Relaxed structures: TiSiN2O

One point defect at a time was put into TiSiN2O: O vacancy; Si vacancy; Ti vacancy. The perfect cell has 30 atoms. Its lattice was held, and the atoms relaxed.

A neutral O vacancy in TiSiN2O (Cc), 30-atom cell, relaxed in PBEsol:
29
Lattice="-5.0778 -4.7714 2.9031 -5.0943 4.7713 2.9031 -5.086 0 -5.8062" pbc="T T T"
N -8.308 -2.619 -3.669
N -8.102 2.695 -3.521
N -10.636 2.644 -2.321
N -10.831 -2.583 -2.162
N -5.754 -2.403 -2.164
Si -8.975 3.074 -2.064
Ti -9.003 -3.073 -1.949
O -11.282 -0.094 -0.992
Ti -6.504 1.536 -0.916
Ti -11.559 1.71 -0.899
Si -11.502 -1.711 -0.814
Si -6.447 -1.391 -0.843
N -8.293 2.088 -0.779
N -8.107 -2.005 -0.622
N -10.639 -2.275 0.609
N -5.561 -2.022 0.585
N -5.782 2.093 0.725
Si -9.003 -1.704 0.838
Si -3.883 -1.679 0.826
Ti -9.083 1.704 0.941
Ti -3.913 1.689 0.918
O -3.651 -0.084 1.146
O -13.882 -0.107 1.199
O -8.958 -0.1 1.19
O -6.222 4.657 1.714
Ti -6.437 -3.081 1.934
Si -6.431 3.064 2.043
N -8.27 -2.615 2.13
N -8.103 2.679 2.278

A neutral Si vacancy in TiSiN2O (Cc), 30-atom cell, relaxed in PBEsol:
29
Lattice="-5.0778 -4.7714 2.9031 -5.0943 4.7713 2.9031 -5.086 0 -5.8062" pbc="T T T"
N -7.88 -2.594 -3.937
N -10.385 -2.606 -2.283
Ti -8.365 -3.159 -2.082
N -6.092 -2.653 -1.982
O -11.105 -0.09 -1.343
O -1.271 0.036 -1.173
Si -11.203 -1.681 -1.1
Ti -11.126 1.742 -1.104
O -6.468 -0.054 -1.032
Ti -6.968 1.701 -0.986
Si -6.496 -1.639 -0.632
N -8.804 1.707 -0.557
N -8.076 -2.167 -0.131
N -10.868 -2.114 0.517
N -6.03 2.331 0.476
N -5.442 -2.067 0.663
Si -9.312 -1.502 0.769
Si -3.78 -1.617 0.88
O -13.377 -0.021 0.85
Ti -9.32 1.649 1.175
O -3.911 -0.063 1.472
Ti -4.563 1.626 1.53
O -9.093 -0.21 1.674
Si -6.623 3.197 1.867
Ti -6.336 -2.986 2.047
N -8.28 2.97 2.17
N -5.541 2.428 2.991
N -8.088 -2.476 3.161
N -7.859 -2.175 4.346
